Crystal record: YTi3B8 (P6/mmm)

This crystal was modelled from YB2 (P6/mmm) by replacing 75% of the Y by Ti in an ordered pattern.

The geometry is from r2SCAN (VASP, 520 eV cutoff) under symmetry constraints. Values from PBEsol (VASP) follow a separate relaxation.

Computing times, on virtual CPUs of a shared Intel Xeon server
Method | k-points | One run
r2SCAN (VASP) | 9×6×6 | not given
PBEsol (VASP) | 9×6×6 | not given
MS-B86bl (VASP) | 9×6×6 | not given
PBEsol+DMFT (w2dynamics) | 14×8×8 | 8.3 min on 8 CPUs
One run is the wall time to compute the 12-atom cell from scratch, at fixed geometry with those k-points, plus any analysis of its bands, orbitals and charges, which differs between methods. DMFT's k-points and times are for primitive cells, which can have fewer atoms, and one run covers its bands and all the iterations of its loop.

The thermal expansion is from quasi-harmonic theory to first order, for the perfect crystal. Against 74 measured crystals, r2SCAN's mean coefficient was typically 10% off, and one time in ten 30% or more. PBEsol's was no worse, at 9% and 21%. The phonons were computed in supercells, with k-meshes of their own and a smearing of 0.3 eV. The learned potential's expansion is only a rough guide: typically 10% off PBEsol's, and at times a third or more. A metal's electrons add a small part, which the learned potential leaves out. The heat capacity is that of harmonic phonons and any free electrons at the static lattice, with the work of expansion. Against 65 measured crystals, the heat capacity in r2SCAN or PBEsol was typically 1.5% off, and one time in ten 5% or more.

The crystal is hexagonal, P6/mmm (No. 191), with a = 6.200 Å, c = 3.404 Å. Its sites are B 2d (1/3, 2/3, 1/2), 6m (0.1721, 0.3443, 1/2); Ti 3f (0, 1/2, 0); Y 1a (0, 0, 0).

Property | Method and value
Formation energy (eV/atom) | r2SCAN gives −0.903, PBEsol gives −0.916
Volume per atom (Å³) | r2SCAN gives 9.44, PBEsol gives 9.24
Mean linear thermal expansion coefficient at 300 K (10⁻⁶/K) | r2SCAN gives 5.47, PBEsol gives 5.28
Heat capacity at constant pressure at 300 K (J/(K·mol of atoms)) | r2SCAN gives 15.8, PBEsol gives 15.7

It has no band gap in r2SCAN, and the states at the Fermi level are mainly Ti d. Dynamical mean-field theory (PBEsol+DMFT in w2dynamics; U = 3.7 eV and J = 0.57 eV on Ti d) describes the paramagnet at 600 K. Such results depend on U and J. The paramagnet is a Fermi liquid. It has a mass enhancement of 1.1 and no large unscreened d moment.

At 0 K, r2SCAN finds no imaginary vibration at the zone centre. Its r2SCAN energy of mixing from YB2 and TiB2 in the P6/mmm structure is +91 meV/atom.